Relaxed structures: Hf3S2Se2Te2

In Hf3S2Se2Te2, a fraction x of the Hf atoms was replaced by Zr. Every composition used one cell of 9 atoms with 3 of these sites, and the atoms and the lattice relaxed.

Hf3S2Se2Te2 (C2), relaxed in r2SCAN+D3(BJ):
{"group": "C2", "cell": {"a": 6.55, "b": 11.341, "c": 6.544, "beta": 93.67}, "sites": [["Hf", "2a", 0, 0.3284, 0], ["Hf", "2a", 0, 0.6749, 0], ["Hf", "2a", 0, 0.9962, 0], ["S", "4c", 0.1841, 0.8351, 0.208], ["Se", "4c", 0.1819, 0.1642, 0.2363], ["Te", "4c", 0.1806, 0.501, 0.2805]]}

Hf3S2Se2Te2 (C2), relaxed in rVV10:
{"group": "C2", "cell": {"a": 6.62, "b": 11.461, "c": 6.516, "beta": 93.62}, "sites": [["Hf", "2a", 0, 0.3283, 0], ["Hf", "2a", 0, 0.6749, 0], ["Hf", "2a", 0, 0.996, 0], ["S", "4c", 0.1841, 0.8351, 0.2118], ["Se", "4c", 0.1816, 0.1643, 0.2424], ["Te", "4c", 0.1807, 0.501, 0.2862]]}

Hf2ZrS2Se2Te2 (C2), relaxed in rVV10:
{"group": "C2", "cell": {"a": 6.629, "b": 11.494, "c": 6.504, "beta": 93.74}, "sites": [["Hf", "2a", 0, 0.3283, 0], ["Hf", "2a", 0, 0.6756, 0], ["S", "4c", 0.1859, 0.8336, 0.213], ["Se", "4c", 0.1832, 0.1653, 0.244], ["Te", "4c", 0.1793, 0.5009, 0.287], ["Zr", "2a", 0, 0.9966, 0]]}

HfZr2S2Se2Te2 (C2), relaxed in rVV10:
{"group": "C2", "cell": {"a": 6.648, "b": 11.511, "c": 6.493, "beta": 93.42}, "sites": [["Hf", "2a", 0, 0.6764, 0], ["S", "4c", 0.1821, 0.8335, 0.2146], ["Se", "4c", 0.1834, 0.1639, 0.2443], ["Te", "4c", 0.1788, 0.5015, 0.288], ["Zr", "2a", 0, 0.3291, 0], ["Zr", "2a", 0, 0.9969, 0]]}

Zr3S2Se2Te2 (C2), relaxed in rVV10:
{"group": "C2", "cell": {"a": 6.666, "b": 11.533, "c": 6.474, "beta": 93.26}, "sites": [["S", "4c", 0.1833, 0.8353, 0.2151], ["Se", "4c", 0.1802, 0.1641, 0.2459], ["Te", "4c", 0.1787, 0.5012, 0.2895], ["Zr", "2a", 0, 0.328, 0], ["Zr", "2a", 0, 0.675, 0], ["Zr", "2a", 0, 0.9958, 0]]}
